Relaxed structures from a DFT study of F on N's site in GaN (P63mc)

They can include metastable forms and reference structures, such as a clean host or a free molecule. Learned potentials proposed many of the starting structures, and made any amorphous part.

A periodic cell (FGa70N69), relaxed in r2SCAN:
140
Lattice="9.5516 5.5146 -5.1844 3.1839 11.0292 5.1844 11.1435 -2.7573 5.1844" pbc="T T T"
F 10.384 7.615 -3.83
N 11.149 4.607 -3.253
N 7.975 4.687 -3.212
Ga 6.39 3.725 -2.589
Ga 9.534 3.717 -2.594
Ga 11.283 6.378 -2.546
Ga 8.058 6.62 -2.539
N 1.652 0.876 -0.751
N 6.361 3.679 -0.634
N 9.546 3.69 -0.641
N 12.733 3.685 -0.65
N 15.926 3.678 -0.637
N 7.924 6.426 -0.563
N 11.14 6.443 -0.63
N 14.334 6.432 -0.626
N 9.547 9.2 -0.585
N 12.733 9.194 -0.632
N 11.145 11.953 -0.627
Ga 3.194 1.827 0.004
Ga 6.373 1.846 0
Ga 12.744 1.845 -0.016
Ga 9.546 1.851 -0.018
Ga 4.767 4.595 0.006
Ga 7.945 4.601 0.014
Ga 11.138 4.59 0.007
Ga 14.329 4.593 0.007
Ga 17.512 4.603 0.02
Ga 6.347 7.354 0.019
Ga 9.521 7.35 0.013
Ga 12.744 7.364 0.011
Ga 15.924 7.358 0.007
Ga 7.947 10.12 0.013
Ga 11.142 10.116 0.01
Ga 14.324 10.115 0.003
Ga 12.734 12.875 0.004
N 9.549 1.854 1.931
N 12.753 1.85 1.933
N 19.083 7.36 1.939
N 4.79 -0.921 1.954
N 3.268 1.822 1.971
N 6.397 1.845 1.953
N 15.915 1.843 1.961
N 1.525 4.56 1.995
N 4.762 4.595 1.961
N 7.953 4.595 1.969
N 11.141 4.598 1.955
N 14.314 4.595 1.956
N 17.476 4.603 1.958
N 6.356 7.357 1.973
N 9.553 7.355 1.968
N 12.73 7.358 1.958
N 15.907 7.364 1.958
N 7.958 10.124 1.963
N 11.146 10.123 1.964
N 14.322 10.122 1.957
N 17.509 10.116 1.955
N 9.564 12.899 1.956
N 12.736 12.897 1.958
N 15.92 12.872 1.951
Ga 11.149 0.961 2.528
Ga 4.834 0.913 2.607
Ga 7.975 0.922 2.59
Ga 14.329 0.92 2.598
Ga 3.164 3.674 2.596
Ga 6.361 3.68 2.599
Ga 9.545 3.685 2.595
Ga 12.732 3.678 2.602
Ga 15.913 3.678 2.602
Ga 20.582 6.335 2.65
Ga 4.766 6.435 2.599
Ga 7.955 6.437 2.594
Ga 11.14 6.436 2.597
Ga 14.321 6.432 2.59
Ga 17.496 6.432 2.588
Ga 6.371 9.192 2.593
Ga 9.552 9.196 2.591
Ga 12.734 9.198 2.595
Ga 15.914 9.2 2.591
Ga 19.104 9.192 2.588
Ga 7.978 11.966 2.592
Ga 11.146 11.965 2.59
Ga 14.323 11.962 2.589
Ga 17.516 11.954 2.585
Ga 15.933 14.704 2.583
N 9.548 -1.836 4.52
N 7.961 0.919 4.541
N 11.135 0.953 4.477
N 9.551 3.677 4.548
N 11.144 6.429 4.548
N 14.319 6.425 4.54
N 17.51 6.434 4.543
N 3.182 9.198 4.543
N 6.379 9.188 4.548
N 9.556 9.191 4.545
N 12.736 9.19 4.55
N 15.92 9.194 4.547
N 19.11 9.195 4.54
N 7.973 11.949 4.544
N 11.146 11.954 4.54
N 14.329 11.955 4.545
N 17.518 11.957 4.534
N 14.311 0.91 4.558
N 6.364 3.679 4.552
N 12.726 3.662 4.557
N 15.903 3.675 4.556
N 4.773 6.438 4.553
N 7.963 6.434 4.551
N 20.705 11.962 4.555
Ga 11.184 -0.921 4.806
Ga 9.548 1.839 5.177
Ga 12.719 1.826 5.219
Ga 7.959 4.597 5.186
Ga 11.141 4.593 5.193
Ga 14.314 4.589 5.192
Ga 12.734 7.347 5.177
Ga 15.914 7.342 5.161
Ga 6.371 7.351 5.182
Ga 9.556 7.354 5.184
Ga 4.784 10.105 5.155
Ga 7.97 10.113 5.183
Ga 11.141 10.118 5.173
Ga 14.326 10.114 5.174
Ga 17.521 10.12 5.164
Ga 20.698 10.119 5.189
Ga 19.106 12.872 5.193
Ga 22.295 12.883 5.211
N 11.142 4.597 7.144
N 14.309 4.583 7.146
N 12.734 7.345 7.129
N 15.916 7.324 7.107
N 9.559 7.353 7.137
N 11.142 10.115 7.127
N 14.336 10.113 7.141
N 17.536 10.122 7.11
Ga 12.719 9.179 7.731
Ga 15.967 9.162 7.686
Ga 12.717 3.65 7.789
Ga 11.146 6.43 7.786
Ga 14.322 6.424 7.772
Ga 9.559 9.186 7.781

A periodic cell (FGa36N35), relaxed in r2SCAN:
72
Lattice="9.5516 0 0 4.7758 8.2719 0 0 0 10.3689" pbc="T T T"
Ga 3.206 1.825 0.002
Ga 6.383 1.849 0.019
Ga 4.768 4.604 0.019
Ga 7.96 4.588 0.015
Ga 11.132 4.582 0.047
Ga 9.566 7.351 0.017
Ga 12.749 7.378 0.05
F 10.168 1.671 1.404
N 3.243 1.831 1.964
N 6.34 1.87 1.958
N 11.056 4.535 2
N 4.725 4.627 1.966
N 7.916 4.607 1.952
N 6.39 7.327 1.958
N 9.561 7.345 1.965
N 12.744 7.462 2.002
Ga 4.825 0.904 2.607
Ga 3.146 3.676 2.603
Ga 6.323 3.701 2.596
Ga 7.988 6.405 2.6
Ga 11.152 6.428 2.605
Ga 4.755 6.469 2.603
Ga 1.801 0.809 2.67
Ga 8.016 1.133 2.686
Ga 9.396 3.53 2.681
N 1.593 0.921 4.571
N 4.776 0.914 4.556
N 3.179 3.683 4.553
N 6.35 3.689 4.555
N 9.545 3.703 4.646
N 4.77 6.439 4.554
N 7.965 6.44 4.551
N 11.146 6.433 4.556
N 7.933 0.913 4.656
Ga 9.532 1.849 5.201
Ga 3.208 1.858 5.19
Ga 6.348 1.855 5.209
Ga 4.764 4.605 5.199
Ga 7.937 4.608 5.205
Ga 11.148 4.608 5.2
Ga 6.366 7.328 5.188
Ga 12.727 7.347 5.201
Ga 9.561 7.351 5.199
N 3.21 1.846 7.125
N 6.371 7.317 7.124
N 6.355 1.849 7.157
N 9.563 1.829 7.177
N 4.767 4.595 7.157
N 7.939 4.598 7.152
N 11.157 4.603 7.154
N 9.557 7.346 7.157
N 12.734 7.332 7.156
Ga 1.645 0.882 7.691
Ga 7.931 0.899 7.737
Ga 9.551 3.709 7.732
Ga 4.781 0.914 7.795
Ga 3.18 3.674 7.801
Ga 6.356 3.68 7.8
Ga 4.772 6.43 7.799
Ga 7.965 6.427 7.794
Ga 11.15 6.428 7.817
N 1.686 0.866 9.612
N 4.803 0.914 9.741
N 7.961 0.92 9.706
N 6.362 3.685 9.747
N 9.553 3.696 9.695
N 7.979 6.424 9.742
N 3.178 3.67 9.756
N 4.781 6.446 9.753
N 11.165 6.429 9.775
Ga 9.615 1.815 9.947
Ga 6.389 7.347 10.367

A periodic cell (FGa70N69), relaxed in r2SCAN:
140
Lattice="9.5516 5.5146 -5.1844 3.1839 11.0292 5.1844 11.1435 -2.7573 5.1844" pbc="T T T"
F 10.217 7.198 -3.783
N 11.179 4.572 -3.246
N 7.994 4.743 -3.201
Ga 9.54 3.731 -2.59
Ga 6.404 3.75 -2.589
Ga 11.38 6.321 -2.527
Ga 8.005 6.69 -2.515
N 1.676 0.871 -0.778
N 6.362 3.687 -0.634
N 9.543 3.693 -0.637
N 12.731 3.682 -0.649
N 15.922 3.68 -0.64
N 7.922 6.433 -0.553
N 11.137 6.44 -0.634
N 14.327 6.433 -0.632
N 9.542 9.218 -0.557
N 12.727 9.194 -0.629
N 11.146 11.952 -0.628
Ga 3.204 1.824 -0.017
Ga 12.742 1.844 -0.012
Ga 6.378 1.853 -0.003
Ga 9.548 1.853 -0.013
Ga 4.764 4.596 0.01
Ga 7.944 4.606 0.019
Ga 11.135 4.587 0.014
Ga 14.325 4.593 0.006
Ga 17.508 4.605 0.014
Ga 6.338 7.362 0.028
Ga 9.521 7.367 0.016
Ga 12.741 7.367 0.017
Ga 15.918 7.359 0.008
Ga 7.942 10.131 0.022
Ga 11.137 10.121 0.017
Ga 14.32 10.116 0.005
Ga 12.733 12.879 0.004
N 3.273 1.828 1.95
N 12.749 1.848 1.938
N 9.554 1.853 1.937
N 19.053 7.39 1.945
N 15.926 12.859 1.948
N 4.796 -0.922 1.952
N 6.403 1.849 1.951
N 15.916 1.848 1.961
N 1.488 4.496 1.994
N 4.751 4.592 1.964
N 7.949 4.596 1.972
N 11.134 4.598 1.959
N 14.297 4.597 1.956
N 17.436 4.619 1.951
N 6.35 7.357 1.979
N 9.551 7.357 1.972
N 12.721 7.361 1.961
N 15.887 7.371 1.959
N 7.953 10.133 1.972
N 11.147 10.132 1.971
N 14.315 10.127 1.959
N 17.502 10.121 1.957
N 9.575 12.919 1.958
N 12.735 12.91 1.959
Ga 11.15 0.955 2.538
Ga 4.847 0.914 2.599
Ga 7.978 0.923 2.591
Ga 14.331 0.921 2.594
Ga 3.15 3.668 2.6
Ga 6.356 3.683 2.602
Ga 9.539 3.684 2.601
Ga 12.722 3.675 2.608
Ga 15.892 3.682 2.603
Ga 4.759 6.432 2.604
Ga 7.953 6.438 2.594
Ga 11.134 6.436 2.602
Ga 14.309 6.432 2.592
Ga 17.479 6.45 2.587
Ga 6.369 9.195 2.598
Ga 9.551 9.201 2.589
Ga 12.729 9.202 2.599
Ga 15.908 9.207 2.592
Ga 19.097 9.201 2.593
Ga 7.986 11.979 2.589
Ga 11.15 11.974 2.594
Ga 14.32 11.967 2.587
Ga 17.52 11.952 2.586
Ga 15.951 14.679 2.584
Ga 20.503 6.272 2.672
N 9.544 -1.832 4.509
N 7.956 0.921 4.54
N 11.135 0.931 4.499
N 14.314 6.419 4.542
N 17.506 6.438 4.545
N 3.185 9.205 4.548
N 6.382 9.185 4.549
N 9.558 9.188 4.544
N 15.917 9.195 4.55
N 19.111 9.205 4.545
N 7.984 11.95 4.542
N 11.148 11.957 4.543
N 14.327 11.956 4.544
N 17.517 11.961 4.535
N 14.313 0.91 4.553
N 12.721 3.649 4.564
N 6.36 3.68 4.554
N 9.549 3.671 4.551
N 15.899 3.676 4.558
N 4.771 6.438 4.556
N 7.964 6.431 4.551
N 11.143 6.423 4.551
N 12.735 9.188 4.552
N 20.711 11.969 4.561
Ga 11.199 -0.944 4.781
Ga 9.543 1.835 5.193
Ga 12.714 1.81 5.225
Ga 7.958 4.595 5.188
Ga 11.137 4.588 5.199
Ga 14.306 4.583 5.198
Ga 6.372 7.348 5.18
Ga 12.731 7.345 5.178
Ga 15.908 7.34 5.161
Ga 9.556 7.352 5.185
Ga 4.792 10.107 5.159
Ga 7.973 10.112 5.179
Ga 11.14 10.119 5.17
Ga 14.323 10.116 5.174
Ga 17.522 10.124 5.161
Ga 20.703 10.125 5.19
Ga 19.107 12.875 5.193
Ga 22.3 12.898 5.217
N 11.141 4.593 7.149
N 12.735 7.343 7.128
N 15.911 7.315 7.104
N 9.564 7.35 7.139
N 11.143 10.118 7.123
N 14.338 10.111 7.142
N 17.541 10.126 7.103
N 14.293 4.565 7.152
Ga 12.715 9.176 7.726
Ga 15.975 9.157 7.667
Ga 12.699 3.612 7.788
Ga 11.151 6.427 7.791
Ga 14.317 6.415 7.775
Ga 9.565 9.185 7.779

A periodic cell (FGa36N35), relaxed in r2SCAN:
72
Lattice="9.5516 0 0 4.7758 8.2719 0 0 0 10.3689" pbc="T T T"
Ga 6.408 1.803 -0.001
Ga 4.794 4.565 0.005
Ga 7.994 4.553 0.003
Ga 9.723 1.717 0.131
N 3.182 1.829 1.911
N 6.272 1.813 1.948
N 6.352 7.316 1.915
N 12.731 7.323 1.949
N 4.765 4.575 1.957
N 11.146 4.582 1.953
N 7.915 4.672 1.951
N 9.55 7.333 1.955
Ga 1.474 0.958 2.346
F 8.77 2.286 2.437
Ga 4.702 0.898 2.59
Ga 3.183 3.643 2.588
Ga 6.369 3.659 2.591
Ga 4.783 6.411 2.588
Ga 11.14 6.417 2.599
Ga 7.92 6.483 2.593
Ga 7.676 0.768 2.706
Ga 9.518 3.993 2.721
N 1.533 0.938 4.407
N 4.754 0.908 4.542
N 3.175 3.675 4.538
N 6.374 3.661 4.548
N 4.762 6.418 4.538
N 7.95 6.438 4.545
N 7.91 0.874 4.599
N 9.551 3.724 4.606
N 11.14 6.421 4.553
Ga 3.137 1.823 5.125
Ga 9.527 1.838 5.142
Ga 6.346 7.378 5.126
Ga 6.334 1.834 5.218
Ga 4.778 4.579 5.18
Ga 7.934 4.609 5.227
Ga 11.159 4.595 5.237
Ga 9.544 7.346 5.189
Ga 12.733 7.318 5.229
N 3.192 1.817 7.082
N 9.557 1.812 7.1
N 4.785 4.567 7.133
N 6.371 7.321 7.083
N 9.562 7.327 7.135
N 6.379 1.815 7.163
N 7.968 4.565 7.169
N 11.147 4.572 7.177
N 12.739 7.327 7.17
Ga 1.607 0.887 7.717
Ga 4.775 0.895 7.764
Ga 7.988 0.905 7.808
Ga 3.196 3.643 7.769
Ga 9.559 3.621 7.814
Ga 6.372 3.653 7.799
Ga 4.791 6.406 7.769
Ga 7.963 6.416 7.764
Ga 11.144 6.414 7.803
N 1.7 0.838 9.624
N 4.824 0.884 9.711
N 6.389 3.647 9.749
N 3.208 3.65 9.72
N 4.796 6.398 9.72
N 7.997 6.384 9.711
N 11.162 6.404 9.75
N 8.033 0.907 9.775
N 9.584 3.588 9.783
Ga 3.227 1.804 10.328
Ga 6.404 7.306 10.333
Ga 11.161 4.554 10.358
Ga 9.565 7.327 10.365
Ga 12.764 7.331 10.355

A periodic cell (FGa70N69), relaxed in r2SCAN:
140
Lattice="9.5516 5.5146 -5.1844 3.1839 11.0292 5.1844 11.1435 -2.7573 5.1844" pbc="T T T"
N 11.159 4.554 -3.256
N 7.94 4.579 -3.22
Ga 11.06 6.48 -2.833
Ga 6.335 3.642 -2.583
Ga 9.564 3.683 -2.588
Ga 7.656 6.299 -2.472
N 11.088 6.462 -0.769
N 1.687 0.861 -0.73
N 6.354 3.665 -0.632
N 9.54 3.671 -0.636
N 12.723 3.683 -0.644
N 15.921 3.681 -0.636
N 7.903 6.401 -0.582
N 14.312 6.434 -0.641
N 12.723 9.199 -0.644
N 9.549 9.255 -0.583
N 11.144 11.963 -0.639
Ga 11.125 4.636 -0.053
Ga 12.688 7.346 -0.056
Ga 3.215 1.825 -0.023
Ga 6.378 1.826 0.015
Ga 9.563 1.835 0.017
Ga 12.721 1.848 0.006
Ga 4.763 4.592 0.007
Ga 7.948 4.562 0.035
Ga 14.315 4.597 -0.006
Ga 17.525 4.59 0.008
Ga 6.324 7.362 0.029
Ga 9.527 7.366 -0.049
Ga 15.906 7.35 0.002
Ga 7.928 10.14 0.029
Ga 11.16 10.137 0.035
Ga 14.319 10.107 0
Ga 12.738 12.876 0.007
N 4.786 -0.925 1.949
N 3.231 1.84 1.927
N 11.116 4.613 1.917
N 14.268 4.603 1.946
N 9.538 7.36 1.919
N 12.708 7.358 1.914
N 17.477 10.147 1.942
N 15.912 12.87 1.946
N 6.382 1.833 1.965
N 9.566 1.83 1.974
N 12.717 1.838 1.964
N 15.904 1.836 1.958
N 1.591 4.622 1.958
N 4.763 4.597 1.958
N 7.948 4.584 1.972
N 17.391 4.59 1.958
N 6.353 7.349 1.966
N 15.899 7.357 1.955
N 19.045 7.458 1.954
N 7.948 10.112 1.965
N 11.143 10.121 1.972
N 14.312 10.115 1.952
N 9.551 12.855 1.951
N 12.727 12.875 1.957
F 19.913 5.048 2.44
Ga 4.782 0.911 2.591
Ga 7.969 0.918 2.609
Ga 11.147 0.891 2.636
Ga 14.31 0.918 2.592
Ga 3.177 3.658 2.591
Ga 6.354 3.67 2.601
Ga 9.55 3.675 2.59
Ga 12.687 3.682 2.583
Ga 15.821 3.674 2.597
Ga 4.765 6.431 2.599
Ga 7.957 6.434 2.58
Ga 11.127 6.442 2.575
Ga 14.294 6.443 2.575
Ga 17.495 6.441 2.593
Ga 6.359 9.188 2.591
Ga 9.548 9.191 2.586
Ga 12.728 9.186 2.589
Ga 15.904 9.2 2.587
Ga 19.061 9.276 2.59
Ga 7.956 11.948 2.593
Ga 11.147 11.954 2.609
Ga 14.322 11.955 2.591
Ga 17.497 11.974 2.589
Ga 15.924 14.707 2.587
Ga 20.657 6.766 2.712
N 14.321 0.916 4.544
N 9.554 3.669 4.543
N 12.714 3.671 4.542
N 4.77 6.432 4.549
N 7.966 6.429 4.533
N 11.141 6.438 4.535
N 14.309 6.434 4.531
N 17.51 6.431 4.543
N 3.184 9.192 4.541
N 6.388 9.167 4.535
N 9.563 9.188 4.541
N 12.737 9.189 4.542
N 15.918 9.194 4.54
N 19.097 9.213 4.542
N 7.991 11.938 4.537
N 14.327 11.947 4.543
N 17.502 11.966 4.542
N 9.608 -1.819 4.607
N 7.959 0.917 4.566
N 11.152 0.855 4.606
N 6.36 3.674 4.551
N 15.89 3.674 4.551
N 11.156 11.947 4.56
N 20.695 11.961 4.554
Ga 9.563 1.827 5.189
Ga 12.724 1.827 5.18
Ga 7.956 4.593 5.173
Ga 11.132 4.604 5.183
Ga 14.301 4.599 5.179
Ga 6.373 7.341 5.181
Ga 15.906 7.349 5.163
Ga 9.55 7.354 5.183
Ga 12.727 7.361 5.19
Ga 4.8 10.086 5.163
Ga 7.968 10.102 5.18
Ga 11.153 10.107 5.198
Ga 14.323 10.112 5.182
Ga 17.505 10.128 5.175
Ga 20.694 10.12 5.186
Ga 19.096 12.874 5.187
Ga 22.296 12.878 5.187
Ga 11.31 -1.017 5.336
N 11.139 4.619 7.14
N 14.328 4.609 7.131
N 15.917 7.338 7.108
N 9.549 7.359 7.136
N 12.735 7.369 7.148
N 14.337 10.105 7.133
N 17.523 10.12 7.118
N 11.162 10.107 7.157
Ga 15.938 9.179 7.732
Ga 12.747 3.723 7.78
Ga 14.327 6.446 7.773
Ga 11.142 6.457 7.784
Ga 9.56 9.195 7.781
Ga 12.762 9.204 7.821

A periodic cell (FGa36N35, charge +1, atomic moments summing to 0.6 μB), relaxed in r2SCAN:
72
Lattice="9.5516 0 0 4.7758 8.2719 0 0 0 10.3689" pbc="T T T"
Ga 4.786 4.601 0.003
F 9.609 1.871 1.757
N 3.193 1.844 1.946
N 6.377 1.846 1.947
N 7.96 4.6 1.944
N 11.155 4.597 1.946
N 6.374 7.347 1.945
N 12.747 7.355 1.949
N 4.783 4.599 1.956
N 9.56 7.356 1.95
Ga 4.788 0.918 2.593
Ga 3.197 3.682 2.599
Ga 6.369 3.681 2.601
Ga 4.782 6.431 2.601
Ga 7.974 6.439 2.593
Ga 11.149 6.441 2.593
Ga 1.738 0.839 2.662
Ga 7.853 0.857 2.663
Ga 9.556 3.84 2.664
N 4.785 0.924 4.54
N 3.196 3.682 4.544
N 6.374 3.682 4.546
N 4.783 6.436 4.546
N 7.969 6.439 4.54
N 11.153 6.438 4.54
N 1.608 0.919 4.57
N 7.96 0.918 4.58
N 9.561 3.69 4.573
Ga 9.56 1.842 5.184
Ga 3.211 1.855 5.197
Ga 6.361 1.854 5.2
Ga 4.785 4.601 5.192
Ga 7.949 4.609 5.199
Ga 11.173 4.61 5.199
Ga 6.374 7.336 5.198
Ga 12.745 7.338 5.2
Ga 9.562 7.358 5.187
N 3.198 1.845 7.138
N 6.365 1.846 7.142
N 9.559 1.841 7.141
N 4.782 4.597 7.141
N 7.958 4.603 7.141
N 11.158 4.603 7.14
N 6.375 7.345 7.138
N 12.743 7.345 7.142
N 9.559 7.355 7.136
Ga 1.619 0.909 7.739
Ga 7.947 0.911 7.74
Ga 9.558 3.702 7.74
Ga 4.782 0.918 7.78
Ga 3.194 3.681 7.78
Ga 6.369 3.682 7.781
Ga 4.783 6.43 7.78
Ga 7.971 6.439 7.78
Ga 11.147 6.439 7.78
N 1.622 0.914 9.706
N 4.789 0.925 9.732
N 7.957 0.917 9.709
N 3.194 3.683 9.734
N 6.378 3.684 9.734
N 9.562 3.705 9.708
N 4.787 6.438 9.733
N 7.972 6.441 9.732
N 11.156 6.443 9.734
Ga 9.566 1.847 10.079
Ga 3.202 1.848 10.358
Ga 6.374 1.849 10.36
Ga 7.963 4.606 10.358
Ga 11.161 4.607 10.358
Ga 6.377 7.351 10.358
Ga 9.563 7.359 10.365
Ga 12.749 7.353 10.362

A periodic cell (FGa36N35, charge +2), relaxed in HSE06:
72
Lattice="9.5516 0 0 4.7758 8.2719 0 0 0 10.3689" pbc="T T T"
N 3.185 1.851 1.941
N 6.381 1.851 1.942
N 7.962 4.589 1.941
N 11.156 4.588 1.94
N 6.363 7.355 1.941
N 9.56 7.356 1.95
N 12.755 7.355 1.942
F 9.57 1.849 1.958
N 4.783 4.597 1.95
Ga 4.782 0.922 2.589
Ga 3.202 3.686 2.605
Ga 6.364 3.686 2.605
Ga 4.784 6.422 2.606
Ga 7.969 6.438 2.589
Ga 11.15 6.435 2.589
Ga 1.799 0.807 2.673
Ga 7.762 0.804 2.679
Ga 9.559 3.909 2.672
N 1.602 0.925 4.55
N 4.788 0.927 4.534
N 3.196 3.683 4.545
N 6.38 3.684 4.545
N 9.563 3.682 4.549
N 4.789 6.44 4.545
N 7.972 6.441 4.533
N 11.157 6.441 4.534
N 7.972 0.926 4.552
Ga 9.564 1.845 5.19
Ga 3.213 1.858 5.199
Ga 6.362 1.86 5.2
Ga 4.787 4.602 5.191
Ga 7.951 4.612 5.199
Ga 11.175 4.611 5.198
Ga 6.377 7.338 5.199
Ga 12.751 7.337 5.201
Ga 9.564 7.36 5.185
N 3.197 1.843 7.138
N 6.369 1.844 7.139
N 9.558 1.841 7.147
N 4.782 4.598 7.137
N 7.962 4.603 7.138
N 11.156 4.602 7.137
N 6.376 7.348 7.138
N 12.743 7.349 7.139
N 9.559 7.355 7.131
Ga 1.621 0.909 7.739
Ga 7.946 0.909 7.741
Ga 9.559 3.705 7.739
Ga 4.784 0.915 7.774
Ga 3.196 3.682 7.775
Ga 6.37 3.683 7.775
Ga 4.784 6.429 7.776
Ga 7.973 6.44 7.774
Ga 11.145 6.44 7.775
N 1.613 0.919 9.726
N 4.789 0.926 9.73
N 7.964 0.921 9.729
N 3.196 3.683 9.73
N 6.38 3.684 9.73
N 9.562 3.695 9.726
N 4.789 6.439 9.73
N 7.973 6.441 9.729
N 11.156 6.441 9.73
Ga 9.565 1.846 10.064
Ga 3.206 1.853 10.347
Ga 6.37 1.854 10.347
Ga 7.959 4.608 10.347
Ga 11.167 4.607 10.346
Ga 6.378 7.346 10.347
Ga 12.75 7.346 10.348
Ga 4.787 4.601 10.363
Ga 9.564 7.36 10.358

A periodic cell (FGa36N35, charge +1, net moment 1 μB), relaxed in HSE06:
72
Lattice="9.5516 0 0 4.7758 8.2719 0 0 0 10.3689" pbc="T T T"
Ga 6.377 1.845 0.002
Ga 4.783 4.6 0.007
Ga 9.56 7.358 0.002
Ga 12.746 7.356 0.002
F 9.936 2.064 1.698
N 7.958 4.592 1.941
N 6.366 7.35 1.942
N 3.203 1.837 1.954
N 6.369 1.836 1.954
N 4.782 4.597 1.96
N 11.155 4.611 1.953
N 9.549 7.35 1.958
N 12.735 7.351 1.955
Ga 4.793 0.916 2.598
Ga 3.194 3.681 2.599
Ga 6.366 3.668 2.602
Ga 4.769 6.433 2.602
Ga 7.961 6.433 2.59
Ga 11.15 6.448 2.598
Ga 1.749 0.831 2.655
Ga 7.903 0.884 2.664
Ga 9.556 3.857 2.655
N 4.772 0.917 4.546
N 3.189 3.679 4.546
N 6.368 3.674 4.55
N 4.775 6.433 4.549
N 7.961 6.434 4.538
N 11.14 6.431 4.547
N 1.595 0.919 4.555
N 7.932 0.902 4.607
N 9.554 3.679 4.555
Ga 6.348 1.845 5.207
Ga 9.537 1.829 5.174
Ga 3.199 1.851 5.195
Ga 4.78 4.597 5.191
Ga 7.943 4.602 5.194
Ga 11.163 4.602 5.196
Ga 6.365 7.335 5.193
Ga 12.732 7.331 5.207
Ga 9.553 7.354 5.193
N 3.194 1.842 7.136
N 9.554 1.838 7.14
N 4.776 4.593 7.143
N 7.949 4.6 7.135
N 11.154 4.6 7.137
N 6.368 7.339 7.134
N 12.736 7.337 7.15
N 9.552 7.351 7.142
N 6.356 1.843 7.151
Ga 1.616 0.905 7.729
Ga 7.941 0.906 7.737
Ga 9.553 3.702 7.729
Ga 4.776 0.914 7.785
Ga 3.188 3.677 7.784
Ga 6.363 3.677 7.785
Ga 4.775 6.426 7.785
Ga 7.963 6.434 7.778
Ga 11.141 6.434 7.786
N 1.623 0.911 9.694
N 4.789 0.922 9.737
N 7.966 0.923 9.715
N 3.19 3.68 9.739
N 6.375 3.681 9.738
N 9.561 3.709 9.694
N 4.784 6.438 9.738
N 7.969 6.439 9.732
N 11.152 6.444 9.738
Ga 9.576 1.853 10.068
Ga 3.202 1.844 10.362
Ga 7.962 4.603 10.351
Ga 11.158 4.609 10.362
Ga 6.375 7.351 10.352

A periodic cell (FGa36N35), relaxed in HSE06:
72
Lattice="9.5516 0 0 4.7758 8.2719 0 0 0 10.3689" pbc="T T T"
Ga 3.181 1.862 0.004
Ga 6.356 1.866 0.009
Ga 4.763 4.626 0.033
Ga 6.37 7.377 0.047
Ga 9.543 7.367 0.032
Ga 7.95 4.607 0.052
Ga 11.13 4.609 0.053
Ga 12.722 7.386 0.051
F 9.593 0.928 1.364
N 3.16 1.858 1.964
N 6.353 1.865 1.966
N 4.751 4.617 1.983
N 7.958 4.593 1.99
N 11.094 4.585 1.996
N 6.401 7.342 2.009
N 9.54 7.366 1.983
N 12.69 7.38 2.013
Ga 4.764 0.926 2.605
Ga 3.149 3.704 2.614
Ga 6.356 3.709 2.612
Ga 7.973 6.413 2.627
Ga 11.115 6.425 2.624
Ga 4.761 6.463 2.61
Ga 1.635 0.915 2.659
Ga 7.927 0.979 2.663
Ga 9.513 3.511 2.661
N 1.578 0.933 4.593
N 4.762 0.936 4.556
N 7.942 0.935 4.608
N 3.171 3.703 4.567
N 6.352 3.703 4.568
N 9.538 3.723 4.647
N 4.763 6.45 4.565
N 7.957 6.453 4.579
N 11.126 6.454 4.577
Ga 3.185 1.871 5.198
Ga 6.34 1.871 5.203
Ga 9.536 1.877 5.21
Ga 4.762 4.617 5.21
Ga 7.942 4.623 5.221
Ga 11.132 4.625 5.218
Ga 6.357 7.35 5.201
Ga 9.542 7.372 5.219
Ga 12.721 7.356 5.202
N 3.188 1.867 7.14
N 6.332 1.867 7.147
N 6.355 7.347 7.148
N 9.539 1.846 7.183
N 4.758 4.617 7.168
N 7.931 4.617 7.175
N 11.139 4.619 7.172
N 12.718 7.349 7.151
N 9.538 7.368 7.174
Ga 1.618 0.913 7.729
Ga 7.907 0.915 7.732
Ga 4.76 0.934 7.802
Ga 3.17 3.698 7.807
Ga 6.346 3.698 7.808
Ga 9.536 3.717 7.758
Ga 7.945 6.448 7.815
Ga 11.13 6.449 7.818
Ga 4.76 6.454 7.813
N 1.64 0.918 9.666
N 7.904 0.927 9.676
N 9.542 3.697 9.736
N 4.77 0.936 9.755
N 3.173 3.702 9.76
N 6.354 3.704 9.759
N 7.955 6.443 9.765
N 11.137 6.447 9.771
N 4.768 6.471 9.771
Ga 9.55 1.825 10.027

A periodic cell (FGa36N35, charge +1, net moment 1 μB), relaxed in HSE06:
72
Lattice="9.5516 0 0 4.7758 8.2719 0 0 0 10.3689" pbc="T T T"
Ga 3.2 1.844 0.004
Ga 4.792 4.598 0.004
Ga 6.381 7.354 0.002
Ga 9.57 7.359 0.002
F 9.155 2.12 1.676
N 11.162 4.59 1.943
N 12.758 7.347 1.94
N 3.196 1.829 1.957
N 6.369 1.837 1.956
N 4.781 4.594 1.957
N 7.959 4.62 1.953
N 6.387 7.339 1.952
N 9.569 7.35 1.957
Ga 4.778 0.914 2.6
Ga 3.201 3.662 2.602
Ga 6.372 3.682 2.597
Ga 4.801 6.43 2.599
Ga 11.159 6.436 2.59
Ga 7.971 6.452 2.602
Ga 7.832 0.831 2.654
Ga 1.655 0.875 2.663
Ga 9.558 3.869 2.655
N 4.803 0.917 4.548
N 3.206 3.673 4.548
N 6.387 3.678 4.544
N 4.801 6.431 4.547
N 7.987 6.432 4.549
N 11.167 6.432 4.538
N 1.642 0.901 4.608
N 7.978 0.92 4.555
N 9.569 3.677 4.552
Ga 3.226 1.843 5.206
Ga 9.588 1.827 5.175
Ga 6.376 1.851 5.195
Ga 4.795 4.595 5.19
Ga 7.961 4.602 5.196
Ga 11.182 4.6 5.192
Ga 6.393 7.33 5.207
Ga 12.763 7.335 5.189
Ga 9.575 7.353 5.193
N 6.373 1.842 7.137
N 9.565 1.839 7.14
N 4.791 4.592 7.141
N 7.964 4.601 7.136
N 11.167 4.598 7.133
N 12.75 7.34 7.13
N 9.568 7.352 7.143
N 3.207 1.842 7.151
N 6.382 7.338 7.151
Ga 1.624 0.906 7.741
Ga 7.953 0.905 7.729
Ga 9.564 3.702 7.73
Ga 4.79 0.917 7.786
Ga 3.204 3.676 7.784
Ga 6.378 3.677 7.784
Ga 4.79 6.426 7.783
Ga 7.977 6.435 7.785
Ga 11.157 6.434 7.777
N 1.61 0.922 9.72
N 4.79 0.923 9.738
N 7.955 0.911 9.694
N 3.2 3.679 9.738
N 6.387 3.679 9.739
N 9.566 3.714 9.694
N 4.794 6.436 9.735
N 7.977 6.446 9.736
N 11.161 6.439 9.731
Ga 9.552 1.857 10.062
Ga 12.756 7.351 10.349
Ga 6.377 1.843 10.365
Ga 7.969 4.611 10.363
Ga 11.167 4.603 10.351
